VW2N3 (R32)

VW2N3 was built from VW2N3 (R32; itself made from WN by substitution) by rearranging the V and W atoms into a pattern of space group R32.

We optimised the atoms and lattice with plane-wave LDA in GPAW, keeping the symmetry. For comparison we relaxed it with the machine-learned potential PET-OMAD-S.

Computing times, on virtual CPUs of a shared server
Method | k-points | One run
LDA (GPAW) | 8×8×8 | 22 min on 8 CPUs
r2SCAN (VASP) | 8×8×8 | not given
PET-OMAD-S | n/a | under 1 s on 1 CPU
One run is the wall time to compute the 12-atom cell from scratch, at fixed geometry with those k-points, plus any analysis of its bands, orbitals and charges, which differs between methods.

The density of states is a broadened average over interpolated bands, and can be 20% or more from the value at the Fermi level itself. The k-mesh alone can make changes of about 3% in the density of states, so its trend here is hardly resolved.

Trigonal, R32 (No. 155, hexagonal axes), with a = 4.834 Å, c = 16.553 Å
N 9e (0, 0.3279, 1/2), 9d (0, 0.3357, 0)
V 6c (0, 0, 0.4185)
W 6c (0, 0, 0.0838), 6c (0, 0, 0.2517)

Property | LDA | PET-OMAD-S
Formation energy (eV/atom) | −0.960 | −0.744
Volume per atom (Å³) | 9.30 | 9.55
Bulk modulus (GPa) | n/a | 350
Density of states within 0.4 eV of E_F (states/eV per atom) | 0.48 | n/a

It has no band gap in LDA, and the states at the Fermi level are mainly V d and W d.

At 0 K, PET-OMAD-S finds no imaginary vibration in a supercell of 48 atoms. In LDA another ordering, of space group R32, lies 9 meV/atom lower.